Relaxed structures: Ti3VO8

Biaxial strain was applied to Ti3VO8 in the (001) plane. Positive strain is tensile. Indices refer to the conventional cell of the ordered crystal (Cmmm). On the tetragonal axes of the simpler crystal in which Ti and V aren't told apart, (001) is of the type {001}. The atoms and the rest of the lattice relaxed, so that the only stress is the imposed one.

Ti3VO8 (Cmmm), -1.2% biaxial strain in the (001) plane, spin-polarized, relaxed in PBEsol (VASP):
{"group": "Cmmm", "cell": {"a": 6.383, "b": 6.415, "c": 5.88}, "sites": [["O", "4g", 0.2002, 0.5, 0], ["O", "4h", 0.1965, 0.5, 0.5], ["O", "8n", 0, 0.1951, 0.2442], ["Ti", "2d", 0, 0, 0.5], ["Ti", "4l", 0, 0.5, 0.249], ["V", "2a", 0, 0, 0]]}

Ti3VO8 (Cmmm), +1.2% biaxial strain in the (001) plane, spin-polarized, relaxed in PBEsol (VASP):
{"group": "Cmmm", "cell": {"a": 6.539, "b": 6.571, "c": 5.784}, "sites": [["O", "4g", 0.1993, 0.5, 0], ["O", "4h", 0.1959, 0.5, 0.5], ["O", "8n", 0, 0.1941, 0.2439], ["Ti", "2d", 0, 0, 0.5], ["Ti", "4l", 0, 0.5, 0.2489], ["V", "2a", 0, 0, 0]]}

Ti3VO8 (Cmmm), +2.4% biaxial strain in the (001) plane, spin-polarized, relaxed in PBEsol (VASP):
{"group": "Cmmm", "cell": {"a": 6.616, "b": 6.649, "c": 5.745}, "sites": [["O", "4g", 0.1985, 0.5, 0], ["O", "4h", 0.1952, 0.5, 0.5], ["O", "8n", 0, 0.1933, 0.2439], ["Ti", "2d", 0, 0, 0.5], ["Ti", "4l", 0, 0.5, 0.2489], ["V", "2a", 0, 0, 0]]}

Ti3VO8 (Cmmm), +2.4% biaxial strain in the (001) plane, other dimensions held, spin-polarized, relaxed in PBEsol (VASP):
{"group": "Cmmm", "cell": {"a": 6.616, "b": 6.649, "c": 5.828}, "sites": [["O", "4g", 0.1975, 0.5, 0], ["O", "4h", 0.1944, 0.5, 0.5], ["O", "8n", 0, 0.1924, 0.244], ["Ti", "2d", 0, 0, 0.5], ["Ti", "4l", 0, 0.5, 0.2488], ["V", "2a", 0, 0, 0]]}
